Relaxed structures: Fe4N

In Fe4N, every Fe atom was replaced by Mn, Co or Ni. Each began in the structure of Fe4N, and the atoms and the lattice relaxed within its symmetry.

Co4N (P-43m), spin-polarized, unstable to distortion according to a learned potential, relaxed in PBEsol (VASP):
{"group": "P-43m", "cell": {"a": 3.682}, "sites": [["Co", "4e", 0.2729, 0.2729, 0.2729], ["N", "1a", 0, 0, 0]]}
